Relaxed structures: CsCaMnCl6

In CsCaMnCl6, one Cl atom in 18 (site 1 of 3) was replaced by O, Se or I. All runs used one cell of 27 atoms, in which the atoms and the lattice relaxed.

CsCaMnCl6 (C2), spin-polarized, relaxed in r2SCAN:
{"group": "C2", "cell": {"a": 6.976, "b": 11.174, "c": 7.745, "beta": 92.93}, "sites": [["Ca", "2b", 0, 0.6756, 0.5], ["Cl", "4c", 0.1387, 0.4735, 0.6727], ["Cl", "4c", 0.1607, 0.1835, 0.6684], ["Cl", "4c", 0.2159, 0.8146, 0.7095], ["Cs", "2a", 0, 0.0026, 0], ["Mn", "2b", 0, 0.3264, 0.5]]}

O substituting for Cl (site 1 of 3) in CsCaMnCl6 (C2), 1 in 18, spin-polarized, relaxed in r2SCAN:
27
Lattice="-6.5067 -0.1925 -7.626 -3.7343 -5.6013 7.4909 -3.5609 5.6704 7.6313" pbc="T T T"
Cl -8.878 -3.709 -2.408
Cs -0.771 -0.122 -0.522
Cs -6.919 -0.014 -0.002
Cl -8.406 -2.147 2.284
Cl -7.857 5.158 2.344
Cl -11.06 -0.281 2.412
Cl -4.928 3.765 2.416
Cl -4.569 -0.459 2.555
Cl -7.601 1.905 2.708
Mn -10.294 -2.061 3.648
Ca -6.913 -4.049 3.657
Ca -3.453 1.836 3.662
Mn -3.518 -2.052 3.862
Ca -10.021 1.826 3.865
Mn -6.733 3.892 3.88
O -6.177 5.272 4.685
Cl -9.418 -3.796 4.857
Cl -12.223 -2.17 4.986
Cl -9.371 -0.348 5.304
Cl -2.884 -0.309 5.292
Cl -5.551 2.467 5.344
Cl -8.589 3.714 5.29
Cl -5.603 -2.515 5.411
Cs -6.778 -0.09 7.439
Cl -5.096 -3.42 9.573
Cl -4.998 3.727 10.029
Cl -7.962 1.959 10.12

O substituting for Cl (site 1 of 3) in CsCaMnCl6 (C2), 1 in 18, spin-polarized, relaxed in PBEsol:
27
Lattice="-6.4526 -0.1828 -7.5121 -3.6905 -5.5494 7.374 -3.5203 5.6055 7.5024" pbc="T T T"
Cl -8.798 -3.668 -2.392
Cs -0.759 -0.1 -0.526
Cs -6.855 -0.03 -0.011
Cl -8.342 -2.132 2.234
Cl -10.955 -0.282 2.34
Cl -7.781 5.087 2.312
Cl -4.869 3.743 2.384
Cl -4.524 -0.462 2.496
Cl -7.487 1.879 2.67
Ca -6.85 -4.007 3.608
Mn -10.203 -2.037 3.579
Ca -3.415 1.807 3.592
Mn -3.479 -2.035 3.785
Ca -9.919 1.812 3.769
Mn -6.661 3.839 3.829
O -6.118 5.224 4.643
Cl -9.334 -3.745 4.789
Cl -12.101 -2.143 4.895
Cl -9.297 -0.336 5.212
Cl -2.851 -0.321 5.202
Cl -8.492 3.647 5.225
Cl -5.531 -2.492 5.339
Cl -5.474 2.445 5.281
Cs -6.728 -0.1 7.3
Cl -5.038 -3.384 9.401
Cl -4.948 3.678 9.829
Cl -7.882 1.937 9.936

O substituting for Cl (site 1 of 3) in CsCaMnCl6 (C2), 1 in 18, spin-polarized, relaxed in HSE06:
27
Lattice="-6.5585 -0.1031 -7.6669 -3.7159 -5.7082 7.5583 -3.5948 5.6924 7.6099" pbc="T T T"
Cl -8.951 -3.657 -2.493
Cs -0.75 -0.093 -0.506
Cs -6.978 -0.083 0.011
Cl -7.859 5.233 2.325
Cl -8.431 -2.217 2.378
Cl -11.075 -0.348 2.372
Cl -4.955 3.812 2.431
Cl -4.491 -3.7 2.5
Cl -4.539 -0.457 2.525
Cl -7.657 1.98 2.638
Mn -10.325 -2.078 3.701
Ca -3.487 1.858 3.674
Ca -6.945 -4.116 3.798
Mn -3.524 -2.07 3.833
Ca -10.099 1.852 3.77
Mn -6.777 3.947 3.861
O -6.238 5.312 4.685
Cl -9.444 -3.745 5.012
Cl -12.263 -2.149 4.999
Cl -2.826 -0.338 5.225
Cl -8.659 3.75 5.215
Cl -9.447 -0.26 5.301
Cl -5.623 2.493 5.319
Cl -5.599 -2.493 5.448
Cs -6.866 -0.071 7.461
Cl -5.06 -3.601 9.712
Cl -5.043 3.61 9.925

Se substituting for Cl (site 1 of 3) in CsCaMnCl6 (C2), 1 in 18, spin-polarized, relaxed in r2SCAN:
27
Lattice="-6.5642 -0.2552 -7.759 -3.7332 -5.6712 7.5495 -3.4816 5.7228 7.7089" pbc="T T T"
Cl -8.577 3.427 -2.166
Se -2.945 -0.367 -2.084
Cs -10.199 -5.479 -0.208
Cs -6.503 -0.341 -0.075
Cl -8.424 -2.496 1.838
Cl -4.528 -3.443 2.212
Cl -7.565 2.023 2.293
Cl -7.62 5.298 2.528
Cl -4.448 -0.204 2.718
Cl -4.823 3.847 2.962
Ca -10.093 1.632 3.186
Ca -6.882 -3.776 3.59
Mn -10.401 -2.186 3.593
Mn -3.417 -1.973 3.724
Mn -6.884 3.705 3.991
Ca -3.439 1.872 4.282
Cl -12.394 1.785 4.728
Cl -9.306 -0.431 4.794
Cl -9.238 -3.795 4.937
Cl -8.942 3.424 4.946
Cl -2.544 -0.48 5.33
Cl -6.008 2.045 5.348
Cl -5.445 -2.378 5.37
Cs -7.271 -0.428 7.562
Cl -4.698 -0.266 9.829
Cl -4.949 3.859 9.812
Cl -5.106 -3.574 10.136

Se substituting for Cl (site 1 of 3) in CsCaMnCl6 (C2), 1 in 18, spin-polarized, relaxed in PBEsol:
27
Lattice="-6.5339 -0.1163 -7.648 -3.6271 -5.6166 7.466 -3.5008 5.62 7.5293" pbc="T T T"
Cl -8.584 3.543 -2.169
Se -2.782 -0.364 -2.103
Cs -10.07 -5.315 -0.186
Cs -6.432 -0.267 -0.096
Cl -8.309 -2.356 1.873
Cl -4.463 -3.399 2.233
Cl -7.573 2.039 2.176
Cl -7.58 5.267 2.389
Cl -4.358 -0.199 2.611
Cl -4.821 3.733 2.745
Ca -10.052 1.743 3.082
Ca -6.816 -3.719 3.601
Mn -10.293 -2.054 3.573
Mn -3.37 -1.933 3.672
Mn -6.835 3.708 3.865
Ca -3.487 1.883 4.185
Cl -12.332 1.897 4.622
Cl -9.293 -0.338 4.701
Cl -8.881 3.437 4.826
Cl -9.189 -3.554 4.925
Cl -2.509 -0.443 5.208
Cl -6.022 1.981 5.161
Cl -5.381 -2.292 5.325
Cs -7.2 -0.347 7.416
Cl -4.943 3.741 9.549
Cl -4.656 -0.403 9.746
Cl -4.89 -3.591 10.104

I substituting for Cl (site 1 of 3) in CsCaMnCl6 (C2), 1 in 18, spin-polarized, relaxed in r2SCAN:
27
Lattice="-6.8025 -0.0011 -7.8762 -3.6456 -5.6933 7.6616 -3.6493 5.7022 7.6664" pbc="T T T"
Cl -9.004 3.631 -2.485
I -2.575 -0.314 -2.012
Cs -6.868 -0.063 -0.162
Cl -8.485 -2.218 1.992
Cl -11.447 -0.351 2.183
Cl -11.619 -3.591 2.318
Cl -8.128 2.185 2.252
Cl -4.964 3.615 2.308
Cl -4.649 -3.492 2.429
Cl -4.38 -0.254 2.39
Cl -7.837 5.45 2.585
Ca -10.577 1.932 3.487
Mn -10.594 -1.969 3.6
Mn -3.529 -1.92 3.729
Ca -7.054 -3.57 3.777
Mn -7.09 3.631 3.797
Ca -3.587 1.953 3.86
Cl -9.668 -0.303 4.883
Cl -2.563 -3.577 5.015
Cl -9.545 -3.532 4.965
Cl -6.104 1.922 5.002
Cl -2.592 -0.319 5.103
Cl -5.637 -1.946 5.31
Cl -9.237 3.378 5.264
Cs -7.271 -0.002 7.617
Cs -13.596 0.136 7.655
Cl -5.117 3.612 9.8

I substituting for Cl (site 1 of 3) in CsCaMnCl6 (C2), 1 in 18, spin-polarized, relaxed in PBEsol:
27
Lattice="-6.7493 -0.002 -7.7508 -3.6227 -5.6156 7.5438 -3.6259 5.6252 7.5494" pbc="T T T"
Cl -8.923 3.564 -2.414
I -2.52 -0.307 -2.039
Cs -6.826 -0.051 -0.147
Cl -8.444 -2.171 1.944
Cl -11.368 -0.336 2.181
Cl -8.093 2.166 2.218
Cl -4.952 3.53 2.21
Cl -11.536 -3.532 2.278
Cl -4.336 -0.26 2.343
Cl -4.599 -3.455 2.401
Cl -7.762 5.379 2.507
Ca -10.503 1.917 3.486
Mn -10.518 -1.943 3.56
Ca -7.005 -3.5 3.702
Mn -3.504 -1.897 3.685
Mn -7.035 3.59 3.715
Ca -3.566 1.939 3.792
Cl -9.598 -0.309 4.844
Cl -9.476 -3.502 4.882
Cl -6.074 1.899 4.907
Cl -2.553 -3.522 4.978
Cl -2.587 -0.308 5.037
Cl -5.591 -1.919 5.246
Cl -9.142 3.363 5.21
Cs -7.189 -0.006 7.511
Cs -13.554 0.09 7.554
Cl -5.095 3.548 9.657

I substituting for Cl (site 1 of 3) in CsCaMnCl6 (C2), 1 in 18, spin-polarized, relaxed in HSE06:
27
Lattice="-6.8931 0.0091 -7.9144 -3.6406 -5.7706 7.6599 -3.6483 5.7667 7.6533" pbc="T T T"
Cl -9.109 3.645 -2.534
I -2.62 -0.307 -2.081
Cs -6.946 -0.061 -0.201
Cl -8.527 -2.218 1.972
Cl -11.496 -0.351 2.164
Cl -8.188 2.221 2.229
Cl -11.68 -3.591 2.271
Cl -4.985 3.61 2.252
Cl -4.647 -3.52 2.422
Cl -4.385 -0.284 2.384
Cl -7.846 5.513 2.51
Ca -10.647 1.959 3.476
Mn -10.663 -1.977 3.57
Ca -7.101 -3.617 3.715
Mn -3.552 -1.947 3.734
Mn -7.132 3.681 3.745
Ca -3.6 1.968 3.825
Cl -9.602 -3.538 4.92
Cl -9.782 -0.311 4.878
Cl -2.571 -3.582 5.037
Cl -6.12 2.009 5
Cl -2.658 -0.327 5.105
Cl -9.289 3.444 5.214
Cl -5.69 -2.019 5.287
Cs -7.257 -0.038 7.601
Cs -13.713 0.059 7.61
Cl -5.1 3.623 9.818
